Relaxed structures: Pd2GeSi

Films of Pd2GeSi with (100) faces were cut to different thicknesses. Each has the bulk's composition, and bare surfaces. Indices refer to the conventional cell of the ordered crystal (P21). The in-plane lattice was held at the bulk's, and all atoms relaxed.

Pd2GeSi (P21), relaxed in PBEsol (GPAW):
{"group": "P2_1", "cell": {"a": 4.974, "b": 4.729, "c": 5.098, "beta": 96.39}, "sites": [["Ge", "2a", 0.356, 0.6401, 0.9237], ["Pd", "2a", 0.1202, 0.1341, 0.8991], ["Pd", "2a", 0.3266, 0.8705, 0.4482], ["Si", "2a", 0.1625, 0.3553, 0.4381]]}

The (100) surface of Pd2GeSi (P21), 4.9 Å film, relaxed in PBEsol (GPAW):
8
Lattice="4.7286 0 0 0 5.0974 0 0 0 16.5193" pbc="T T F"
Ge 0.671 0.054 6.585
Pd 1.709 2.419 6.933
Si 4.058 2.626 7.392
Pd 3.02 4.956 7.479
Pd 0.655 4.141 9.04
Si 1.694 1.374 9.127
Pd 4.073 1.58 9.586
Ge 3.035 3.946 9.934

The (100) surface of Pd2GeSi (P21), 9.9 Å film, relaxed in PBEsol (GPAW):
16
Lattice="4.7286 0 0 0 5.0974 0 0 0 21.452" pbc="T T F"
Ge 0.748 0.138 6.474
Pd 1.748 2.631 6.907
Si 4.092 2.506 7.383
Pd 3.052 0.151 7.539
Pd 0.605 4.221 8.908
Si 1.623 1.531 9.057
Pd 4.057 1.661 9.841
Ge 2.989 4.031 9.882
Pd 1.692 1.789 11.611
Ge 0.625 4.516 11.57
Si 3.988 1.92 12.395
Pd 2.969 4.327 12.544
Pd 0.688 3.3 13.913
Si 1.728 0.944 14.069
Pd 4.112 0.819 14.545
Ge 3.112 3.313 14.978
